Relaxed structures: WMo3S6Te2

One point defect at a time was put into WMo3S6Te2: S vacancy (site 1 of 3); Mo vacancy (next to 6 S); Mo interstitial. The perfect cell has 36 atoms. Its lattice was held, and the atoms relaxed.

A neutral S vacancy (site 1 of 3) in WMo3S6Te2 (P-6m2), 36-atom cell, spin-polarized, relaxed in r2SCAN+rVV10:
{"group": "P31m", "cell": {"a": 5.637, "c": 25.849}, "sites": [["Mo", "1a", 0, 0, 0.4996], ["Mo", "2b", "1/3", "2/3", 0.4995], ["Mo", "3c", 0, "1/3", 0.7617], ["Mo", "3c", 0, 0.3407, 0.2384], ["S", "1a", 0, 0, 0.2934], ["S", "1a", 0, 0, 0.7024], ["S", "1a", 0, 0, 0.8209], ["S", "2b", "1/3", "2/3", 0.1791], ["S", "2b", "1/3", "2/3", 0.2985], ["S", "2b", "1/3", "2/3", 0.7024], ["S", "2b", "1/3", "2/3", 0.8209], ["S", "3c", 0, 0.3331, 0.0603], ["S", "3c", 0, 0.3334, 0.9415], ["Te", "3c", 0, 0.3329, 0.4253], ["Te", "3c", 0, 0.3334, 0.5737], ["W", "1a", 0, 0, 0.0008], ["W", "2b", "1/3", "2/3", 0.0009]]}

A neutral S vacancy (site 1 of 3) in WMo3S6Te2 (P-6m2), 36-atom cell, spin-polarized, relaxed in rVV10:
{"group": "P31m", "cell": {"a": 5.718, "c": 25.841}, "sites": [["Mo", "1a", 0, 0, 0.4996], ["Mo", "2b", "1/3", "2/3", 0.4995], ["Mo", "3c", 0, 0.3333, 0.7623], ["Mo", "3c", 0, 0.3421, 0.2376], ["S", "1a", 0, 0, 0.293], ["S", "1a", 0, 0, 0.7023], ["S", "1a", 0, 0, 0.8223], ["S", "2b", "1/3", "2/3", 0.1775], ["S", "2b", "1/3", "2/3", 0.2986], ["S", "2b", "1/3", "2/3", 0.7023], ["S", "2b", "1/3", "2/3", 0.8223], ["S", "3c", 0, 0.3331, 0.0611], ["S", "3c", 0, 0.3333, 0.9407], ["Te", "3c", 0, 0.3328, 0.4238], ["Te", "3c", 0, 0.3335, 0.5751], ["W", "1a", 0, 0, 0.0009], ["W", "2b", "1/3", "2/3", 0.0009]]}

A neutral Mo vacancy (next to 6 S) in WMo3S6Te2 (P-6m2), 36-atom cell, spin-polarized, relaxed in r2SCAN+rVV10:
35
Lattice="4.8817 2.8185 0 4.8817 -2.8185 0 0 0 -25.8494" pbc="T T T"
W 3.241 0.003 -25.791
W 6.496 0.003 -25.791
W 9.75 0.003 -25.791
S 4.868 -0.937 -24.253
S 8.123 -0.937 -24.253
S 6.496 1.882 -24.259
S 3.124 -0.008 -21.133
S 6.545 0.11 -21.133
S 4.937 2.726 -21.133
Mo 8.123 -0.937 -19.95
Mo 6.496 1.882 -19.343
S 6.611 -0.004 -18.141
S 3.189 0.106 -18.141
S 4.805 2.725 -18.141
Te 4.868 -0.937 -14.919
Te 8.123 -0.937 -14.878
Te 6.496 1.882 -14.925
Mo 4.89 -2.805 -12.983
Mo 3.239 -0.021 -12.983
Mo 6.476 0.017 -12.983
Te 4.868 -0.937 -11.054
Te 8.123 -0.937 -11.085
Te 6.496 1.882 -11.052
S 3.241 0.003 -7.697
S 6.496 0.003 -7.697
S 9.75 0.003 -7.697
Mo 4.868 -0.937 -6.165
Mo 8.123 -0.937 -6.164
Mo 6.496 1.882 -6.165
S 3.241 0.003 -4.632
S 6.496 0.003 -4.632
S 9.75 0.003 -4.632
S 4.868 -0.937 -1.477
S 8.123 -0.937 -1.477
S 6.496 1.882 -1.478

A neutral Mo vacancy (next to 6 S) in WMo3S6Te2 (P-6m2), 36-atom cell, spin-polarized, relaxed in rVV10:
35
Lattice="4.9523 2.8592 0 4.9523 -2.8592 0 0 0 -25.8408" pbc="T T T"
W 3.288 0.003 -25.788
W 6.59 0.003 -25.788
W 9.891 0.003 -25.788
S 4.939 -0.95 -24.229
S 8.24 -0.95 -24.231
S 6.59 1.909 -24.235
S 3.174 -0.009 -21.165
S 6.636 0.108 -21.165
S 5.007 2.77 -21.165
Mo 8.24 -0.95 -19.976
Mo 6.59 1.909 -19.35
S 6.701 -0.004 -18.138
S 3.238 0.103 -18.138
S 4.877 2.769 -18.138
Te 4.939 -0.95 -14.941
Te 8.24 -0.95 -14.904
Te 6.59 1.909 -14.945
Mo 4.959 -2.847 -12.97
Mo 3.286 -0.019 -12.97
Mo 6.572 0.015 -12.97
Te 4.939 -0.95 -11.006
Te 8.24 -0.95 -11.034
Te 6.59 1.909 -11.004
S 3.288 0.003 -7.698
S 6.59 0.003 -7.698
S 9.891 0.003 -7.698
Mo 4.939 -0.95 -6.147
Mo 8.24 -0.95 -6.147
Mo 6.59 1.909 -6.147
S 3.288 0.003 -4.596
S 6.59 0.003 -4.596
S 9.891 0.003 -4.596
S 4.939 -0.95 -1.503
S 8.24 -0.95 -1.504
S 6.59 1.909 -1.504

A neutral Mo interstitial in WMo3S6Te2 (P-6m2), 36-atom cell, spin-polarized, relaxed in r2SCAN+rVV10 (doubtful: the cells may differ in a second way, such as a distortion that only some of them made, so their differences needn't come from the stated change):
{"group": "P31m", "cell": {"a": 5.637, "c": 25.849}, "sites": [["Mo", "1a", 0, 0, 0.4988], ["Mo", "1a", 0, 0, 0.6524], ["Mo", "1a", 0, 0, 0.7628], ["Mo", "2b", "1/3", "2/3", 0.5007], ["Mo", "2b", "1/3", "2/3", 0.7658], ["Mo", "3c", 0, 0.3333, 0.2396], ["S", "1a", 0, 0, 0.1804], ["S", "1a", 0, 0, 0.2987], ["S", "2b", "1/3", "2/3", 0.1804], ["S", "2b", "1/3", "2/3", 0.2986], ["S", "3c", 0, 0.3332, 0.0612], ["S", "3c", 0, 0.3337, 0.9425], ["S", "3c", 0, 0.6547, 0.7039], ["S", "3c", 0, 0.6735, 0.8236], ["Te", "3c", 0, 0.3322, 0.5745], ["Te", "3c", 0, 0.3354, 0.4256], ["W", "1a", 0, 0, 0.0017], ["W", "2b", "1/3", "2/3", 0.0018]]}

A neutral Mo interstitial in WMo3S6Te2 (P-6m2), 36-atom cell, spin-polarized, relaxed in rVV10 (doubtful: the cells may differ in a second way, such as a distortion that only some of them made, so their differences needn't come from the stated change):
{"group": "P31m", "cell": {"a": 5.718, "c": 25.841}, "sites": [["Mo", "1a", 0, 0, 0.4977], ["Mo", "1a", 0, 0, 0.6537], ["Mo", "1a", 0, 0, 0.7655], ["Mo", "2b", "1/3", "2/3", 0.4993], ["Mo", "2b", "1/3", "2/3", 0.7686], ["Mo", "3c", 0, 0.3333, 0.2382], ["S", "1a", 0, 0, 0.1784], ["S", "1a", 0, 0, 0.2981], ["S", "2b", "1/3", "2/3", 0.1784], ["S", "2b", "1/3", "2/3", 0.2981], ["S", "3c", 0, 0.3331, 0.0619], ["S", "3c", 0, 0.3338, 0.9416], ["S", "3c", 0, 0.6541, 0.7053], ["S", "3c", 0, 0.6732, 0.827], ["Te", "3c", 0, 0.3335, 0.5747], ["Te", "3c", 0, 0.3348, 0.4229], ["W", "1a", 0, 0, 0.0016], ["W", "2b", "1/3", "2/3", 0.0018]]}
